Relaxed structures: BaCa3Pd

Films of BaCa3Pd with (10-10) faces were cut to different thicknesses. Each has the bulk's composition, and bare surfaces. Indices refer to the conventional cell of the ordered crystal (P63/mmc). The in-plane lattice was held at the bulk's, and all atoms relaxed.

BaCa3Pd (P63/mmc), relaxed in PBEsol:
{"group": "P6_3/mmc", "cell": {"a": 8.121, "c": 6.636}, "sites": [["Ba", "2c", "1/3", "2/3", 0.25], ["Ca", "6h", 0.1633, 0.3265, 0.75], ["Pd", "2a", 0, 0, 0]]}

The (10-10) surface of BaCa3Pd (P63/mmc), 7.0 Å film, relaxed in r2SCAN:
10
Lattice="8.2782 0 0 0 6.7661 0 0 0 17.6867" pbc="T T F"
Ba 0 5.075 6.394
Ca 4.139 5.075 6.601
Ca 2.116 1.692 7.77
Ca 6.162 1.692 7.77
Pd 4.139 0 8.843
Pd 4.139 3.383 8.843
Ca 2.116 5.075 9.917
Ca 6.162 5.075 9.917
Ca 4.139 1.692 11.086
Ba 0 1.692 11.293

The (10-10) surface of BaCa3Pd (P63/mmc), 7.0 Å film, relaxed in PBEsol:
10
Lattice="8.1208 0 0 0 6.6363 0 0 0 17.6867" pbc="T T F"
Ba 0 4.977 6.514
Ca 4.06 4.977 6.604
Ca 2.065 1.659 7.753
Ca 6.056 1.659 7.753
Pd 4.06 0 8.843
Pd 4.06 3.318 8.843
Ca 2.065 4.977 9.934
Ca 6.056 4.977 9.934
Ca 4.06 1.659 11.083
Ba 0 1.659 11.173

The (10-10) surface of BaCa3Pd (P63/mmc), 14.1 Å film, relaxed in r2SCAN:
20
Lattice="8.2782 0 0 0 6.7661 0 0 0 24.7168" pbc="T T F"
Ba 0 5.075 6.15
Ca 4.139 5.075 6.725
Ca 2.101 1.692 7.562
Ca 6.177 1.692 7.562
Pd 4.139 0.201 8.857
Pd 4.139 3.182 8.857
Ca 2.168 5.075 9.853
Ca 6.11 5.075 9.853
Ba 0 1.692 11.092
Ca 4.139 1.692 11.283
Ca 0 5.075 13.434
Ba 4.139 5.075 13.625
Ca 1.971 1.692 14.864
Ca 6.307 1.692 14.864
Pd 0 3.584 15.86
Pd 0 6.565 15.86
Ca 2.038 5.075 17.154
Ca 6.24 5.075 17.154
Ca 0 1.692 17.992
Ba 4.139 1.692 18.566

The (10-10) surface of BaCa3Pd (P63/mmc), 14.1 Å film, relaxed in PBEsol:
20
Lattice="8.1208 0 0 0 6.6363 0 0 0 24.7168" pbc="T T F"
Ba 0 4.977 6.323
Ca 4.06 4.977 6.784
Ca 2.033 1.659 7.634
Ca 6.088 1.659 7.634
Pd 4.06 0.193 8.905
Pd 4.06 3.125 8.905
Ca 2.114 4.977 9.913
Ca 6.007 4.977 9.913
Ba 0 1.659 11.107
Ca 4.06 1.659 11.318
Ca 0 4.977 13.399
Ba 4.06 4.977 13.61
Ca 1.946 1.659 14.804
Ca 6.175 1.659 14.804
Pd 0 3.512 15.811
Pd 0 6.443 15.811
Ca 2.027 4.977 17.083
Ca 6.094 4.977 17.083
Ca 0 1.659 17.933
Ba 4.06 1.659 18.394

The (10-10) surface of BaCa3Pd (P63/mmc), 21.1 Å film, relaxed in r2SCAN:
30
Lattice="8.2782 0 0 0 6.7661 0 0 0 31.747" pbc="T T F"
Ba 0 5.075 6.101
Ca 4.139 5.075 6.639
Ca 2.104 1.692 7.505
Ca 6.174 1.692 7.505
Pd 4.139 0.174 8.777
Pd 4.139 3.209 8.777
Ca 2.152 5.075 9.785
Ca 6.126 5.075 9.785
Ba 0 1.692 11.034
Ca 4.139 1.692 11.169
Ca 0 5.075 13.539
Ba 4.139 5.075 13.479
Ca 1.994 1.692 14.718
Ca 6.284 1.692 14.718
Pd 0 0 15.873
Pd 0 3.383 15.873
Ca 1.994 5.075 17.029
Ca 6.284 5.075 17.029
Ca 0 1.692 18.208
Ba 4.139 1.692 18.267
Ca 4.139 5.075 20.578
Ba 0 5.075 20.713
Ca 2.152 1.692 21.962
Ca 6.126 1.692 21.962
Pd 4.139 3.557 22.97
Pd 4.139 6.592 22.97
Ca 2.104 5.075 24.242
Ca 6.174 5.075 24.242
Ca 4.139 1.692 25.108
Ba 0 1.692 25.646

The (10-10) surface of BaCa3Pd (P63/mmc), 21.1 Å film, relaxed in PBEsol:
30
Lattice="8.1208 0 0 0 6.6363 0 0 0 31.747" pbc="T T F"
Ba 0 4.977 6.35
Ca 4.06 4.977 6.769
Ca 2.037 1.659 7.669
Ca 6.084 1.659 7.669
Pd 4.06 0.157 8.904
Pd 4.06 3.161 8.904
Ca 2.091 4.977 9.925
Ca 6.03 4.977 9.925
Ba 0 1.659 11.145
Ca 4.06 1.659 11.276
Ba 4.06 4.977 13.521
Ca 0 4.977 13.561
Ca 1.986 1.659 14.735
Ca 6.135 1.659 14.735
Pd 0 0 15.873
Pd 0 3.318 15.873
Ca 1.986 4.977 17.012
Ca 6.135 4.977 17.012
Ca 0 1.659 18.186
Ba 4.06 1.659 18.226
Ca 4.06 4.977 20.471
Ba 0 4.977 20.602
Ca 2.091 1.659 21.822
Ca 6.03 1.659 21.822
Pd 4.06 3.475 22.843
Pd 4.06 6.479 22.843
Ca 2.037 4.977 24.078
Ca 6.084 4.977 24.078
Ca 4.06 1.659 24.978
Ba 0 1.659 25.397
